Relaxed structures: Ca2RuAgO6

One point defect at a time was put into Ca2RuAgO6: Ca vacancy (site 2 of 2); Ru vacancy; Ag vacancy. The perfect cell has 40 atoms. Its lattice was held, and the atoms relaxed.

A neutral Ca vacancy (site 2 of 2) in Ca2RuAgO6 (R3), 40-atom cell, spin-polarized, relaxed in r2SCAN (doubtful: the run may have ended in a false, metastable or unconverged electronic or spin state):
{"group": "R3", "cell": {"a": 11.209, "c": 13.822}, "sites": [["Ag", "3a", 0, 0, 0.0016], ["Ag", "9b", 0.1673, 0.3382, 0.3375], ["Ca", "3a", 0, 0, 0.2389], ["Ca", "9b", 0.1629, 0.8261, 0.0711], ["Ca", "9b", 0.1672, 0.3346, 0.5673], ["O", "9b", 0.0079, 0.3049, 0.7787], ["O", "9b", 0.011, 0.7947, 0.7833], ["O", "9b", 0.0355, 0.8778, 0.4445], ["O", "9b", 0.0381, 0.6858, 0.9386], ["O", "9b", 0.0445, 0.1951, 0.9381], ["O", "9b", 0.1455, 0.0186, 0.5983], ["O", "9b", 0.1511, 0.4554, 0.9376], ["O", "9b", 0.1726, 0.1313, 0.1145], ["Ru", "3a", 0, 0, 0.5197], ["Ru", "9b", 0.0017, 0.4992, 0.5106]]}

A neutral Ca vacancy (site 2 of 2) in Ca2RuAgO6 (R3), 40-atom cell, spin-polarized, relaxed in PBEsol:
{"group": "R3", "cell": {"a": 11.172, "c": 13.857}, "sites": [["Ag", "3a", 0, 0, 0.003], ["Ag", "9b", 0.1687, 0.3397, 0.3361], ["Ca", "3a", 0, 0, 0.2393], ["Ca", "9b", 0.1639, 0.8265, 0.0686], ["Ca", "9b", 0.1675, 0.8317, 0.5635], ["O", "9b", 0.0094, 0.3069, 0.78], ["O", "9b", 0.0118, 0.7949, 0.7822], ["O", "9b", 0.0326, 0.8765, 0.4466], ["O", "9b", 0.0384, 0.6887, 0.9386], ["O", "9b", 0.0432, 0.1942, 0.937], ["O", "9b", 0.1431, 0.0139, 0.5998], ["O", "9b", 0.1512, 0.4563, 0.9379], ["O", "9b", 0.1717, 0.1333, 0.1166], ["Ru", "3a", 0, 0, 0.5229], ["Ru", "9b", 0.0006, 0.4994, 0.5117]]}

A neutral Ru vacancy in Ca2RuAgO6 (R3), 40-atom cell, spin-polarized, relaxed in r2SCAN:
{"group": "R3", "cell": {"a": 11.209, "c": 13.822}, "sites": [["Ag", "3a", 0, 0, 0.014], ["Ag", "9b", 0.0045, 0.5091, 0.0007], ["Ca", "3a", 0, 0, 0.3156], ["Ca", "3a", 0, 0, 0.6858], ["Ca", "9b", 0.031, 0.5103, 0.2274], ["Ca", "9b", 0.1681, 0.3504, 0.0865], ["O", "9b", 0.0093, 0.2935, 0.7819], ["O", "9b", 0.0096, 0.8151, 0.7721], ["O", "9b", 0.0098, 0.6317, 0.6099], ["O", "9b", 0.0319, 0.192, 0.9411], ["O", "9b", 0.0492, 0.8681, 0.4246], ["O", "9b", 0.1438, 0.4574, 0.9412], ["O", "9b", 0.1844, 0.069, 0.5795], ["O", "9b", 0.1856, 0.7126, 0.7938], ["Ru", "9b", 0.0172, 0.5115, 0.5166]]}

A neutral Ru vacancy in Ca2RuAgO6 (R3), 40-atom cell, spin-polarized, relaxed in PBEsol:
{"group": "R3", "cell": {"a": 11.172, "c": 13.857}, "sites": [["Ag", "3a", 0, 0, 0.017], ["Ag", "9b", 0.0057, 0.5114, 0.9957], ["Ca", "3a", 0, 0, 0.3159], ["Ca", "3a", 0, 0, 0.684], ["Ca", "9b", 0.0268, 0.5084, 0.2223], ["Ca", "9b", 0.171, 0.3498, 0.0846], ["O", "9b", 0.0091, 0.8198, 0.7824], ["O", "9b", 0.0093, 0.6382, 0.6127], ["O", "9b", 0.0126, 0.2982, 0.7796], ["O", "9b", 0.0327, 0.1904, 0.9432], ["O", "9b", 0.0495, 0.8683, 0.4214], ["O", "9b", 0.1479, 0.452, 0.9416], ["O", "9b", 0.1787, 0.7075, 0.7948], ["O", "9b", 0.1833, 0.0665, 0.5773], ["Ru", "9b", 0.0159, 0.508, 0.5194]]}

A neutral Ag vacancy in Ca2RuAgO6 (R3), 40-atom cell, spin-polarized, relaxed in r2SCAN:
{"group": "R3", "cell": {"a": 11.209, "c": 13.822}, "sites": [["Ag", "9b", 0.0053, 0.4998, 0.0042], ["Ca", "3a", 0, 0, 0.2216], ["Ca", "3a", 0, 0, 0.7359], ["Ca", "9b", 0.0009, 0.4995, 0.2382], ["Ca", "9b", 0.011, 0.5062, 0.7372], ["O", "9b", 0.0013, 0.2992, 0.7792], ["O", "9b", 0.0058, 0.8011, 0.7787], ["O", "9b", 0.0275, 0.8682, 0.4487], ["O", "9b", 0.0399, 0.6881, 0.9371], ["O", "9b", 0.0454, 0.1988, 0.9351], ["O", "9b", 0.1429, 0.0184, 0.6057], ["O", "9b", 0.1537, 0.4615, 0.9394], ["O", "9b", 0.1847, 0.127, 0.1125], ["Ru", "3a", 0, 0, 0.5111], ["Ru", "9b", 0.0085, 0.5048, 0.5121]]}

A neutral Ag vacancy in Ca2RuAgO6 (R3), 40-atom cell, spin-polarized, relaxed in PBEsol:
{"group": "R3", "cell": {"a": 11.172, "c": 13.857}, "sites": [["Ag", "9b", 0.0014, 0.4975, 0.0035], ["Ca", "3a", 0, 0, 0.2104], ["Ca", "3a", 0, 0, 0.7414], ["Ca", "9b", 0.0026, 0.5032, 0.7327], ["Ca", "9b", 0.1693, 0.8297, 0.5707], ["O", "9b", 0.005, 0.3038, 0.7806], ["O", "9b", 0.0051, 0.8021, 0.7823], ["O", "9b", 0.0266, 0.8706, 0.4546], ["O", "9b", 0.0406, 0.6861, 0.9359], ["O", "9b", 0.0476, 0.1977, 0.9346], ["O", "9b", 0.1367, 0.0073, 0.6098], ["O", "9b", 0.1569, 0.4647, 0.9353], ["O", "9b", 0.1873, 0.1382, 0.1074], ["Ru", "3a", 0, 0, 0.5193], ["Ru", "9b", 0.0024, 0.5011, 0.5135]]}
